Relaxed structures: Bi2S3

A second layer was laid on a sheet of Bi2S3, in different stackings. The atoms and the in-plane lattice relaxed, and the threefold axis kept the layers from sliding.

A sheet of Bi2S3, relaxed in PBE+D3(BJ) (Quantum ESPRESSO):
5
Lattice="3.9948 0 0 -1.9974 3.4596 0 0 0 19.5958" pbc="T T F"
S 0 2.306 6.476
Bi 1.997 1.153 7.934
S 0 0 9.798
Bi 0 2.306 11.661
S 1.997 1.153 13.12

A sheet of Bi2S3, two layers, parallel, S over Bi, relaxed in PBE+D3(BJ) (Quantum ESPRESSO):
10
Lattice="4.0002 0 0 -2.0001 3.4642 0 0 0 29.2905" pbc="T T F"
S 2 1.155 6.631
Bi 0 0 8.086
S 0 2.309 9.948
Bi 2 1.155 11.806
S 0 0 13.256
S 2 1.155 16.035
Bi 0 0 17.484
S 0 2.309 19.342
Bi 2 1.155 21.205
S 0 0 22.66

A sheet of Bi2S3, two layers, parallel, S over S, relaxed in PBE+D3(BJ) (Quantum ESPRESSO):
10
Lattice="3.9925 0 0 -1.9962 3.4576 0 0 0 29.9905" pbc="T T F"
S 1.996 1.153 6.614
Bi 0 0 8.074
S 0 2.305 9.939
Bi 1.996 1.153 11.802
S 0 0 13.261
S 0 0 16.73
Bi 0 2.305 18.188
S 1.996 1.153 20.052
Bi 0 0 21.917
S 0 2.305 23.376

A sheet of Bi2S3, two layers, parallel, S over a deeper S, relaxed in PBE+D3(BJ) (Quantum ESPRESSO):
10
Lattice="4.0012 0 0 -2.0006 3.4651 0 0 0 29.2905" pbc="T T F"
S 2.001 1.155 6.74
Bi 0 0 8.194
S 0 2.31 10.058
Bi 2.001 1.155 11.916
S 0 0 13.369
S 0 2.31 15.921
Bi 2.001 1.155 17.375
S 0 0 19.233
Bi 0 2.31 21.097
S 2.001 1.155 22.55

A sheet of Bi2S3, two layers, turned 180°, S over S, relaxed in PBE+D3(BJ) (Quantum ESPRESSO):
10
Lattice="3.993 0 0 -1.9965 3.458 0 0 0 29.9905" pbc="T T F"
S 1.997 1.153 6.607
Bi 0 0 8.067
S 0 2.305 9.931
Bi 1.997 1.153 11.792
S 0 0 13.25
S 0 0 16.741
Bi 1.997 1.153 18.198
S 0 2.305 20.06
Bi 0 0 21.924
S 1.997 1.153 23.383
